Ta4Ni3PtSi4 (P-43m)

Ta4Ni3PtSi4 was derived from TaCoSi (Pnma) by replacing Co by Pt, then relaxing it anew from a structure of space group F-43m, then replacing 75% of the Pt by Ni in an ordered pattern.

Structure relaxed by r2SCAN in the program VASP. Also run on that structure: LDA (VASP). Relaxed separately: the machine-learned potential PET-OMat-S and mBEEF (VASP).

Computing times, on virtual CPUs of a shared Intel Xeon server
Method | k-points | One run
r2SCAN (VASP) | 5×5×5 | not given
r2SCAN (GPAW) | 5×5×5 | 1.8 min on 6 CPUs
LDA (VASP) | 5×5×5 | not given
SCAN (VASP) | 5×5×5 | not given
mBEEF (VASP) | 5×5×5 | not given
PET-OMat-S | n/a | under 1 s on 1 CPU
One run is the wall time to compute the 12-atom cell from scratch, at fixed geometry with those k-points, plus any analysis of its bands, orbitals and charges, which differs between methods.

The properties listed below are for a state with no moment on Ni. mBEEF is a meta-GGA that was fitted to molecules, solids and adsorption together. The density of states is a broadened average over interpolated bands, and can be 20% or more from the value at the Fermi level itself.

The crystal is cubic (P-43m). Its primitive cell in fractional coordinates:
a, b, c = 5.721, 5.721, 5.721 Å; α, β, γ = 90°, 90°, 90°
Si 0.4958 0.4958 0.5042
Si 0.4958 0.0042 0.9958
Si 0.0042 0.4958 0.9958
Si 0.0042 0.0042 0.5042
Ni 0.25 0.25 0.25
Ni 0.25 0.75 0.75
Ni 0.75 0.25 0.75
Pt 0.75 0.75 0.25
Ta 0.0143 0.0143 0.9857
Ta 0.0143 0.4857 0.5143
Ta 0.4857 0.0143 0.5143
Ta 0.4857 0.4857 0.9857

At 0 K, PET-OMat-S finds no imaginary vibration at the zone centre. Its r2SCAN energy of mixing from TaPtSi and TaNiSi in the F-43m structure is −6 meV/atom.

Formation energy (eV/atom): r2SCAN gives −0.363, PET-OMat-S gives −0.343, mBEEF gives −0.325
Volume per atom (Å³): r2SCAN gives 15.60, PET-OMat-S gives 15.79, mBEEF gives 15.22
Bulk modulus (GPa): PET-OMat-S gives 181
Density of states within 0.4 eV of E_F (states/eV per atom): r2SCAN gives 0.77, mBEEF gives 0.78, LDA gives 0.85

It has no band gap in r2SCAN, and the states at the Fermi level are mainly Ta d and Ni d.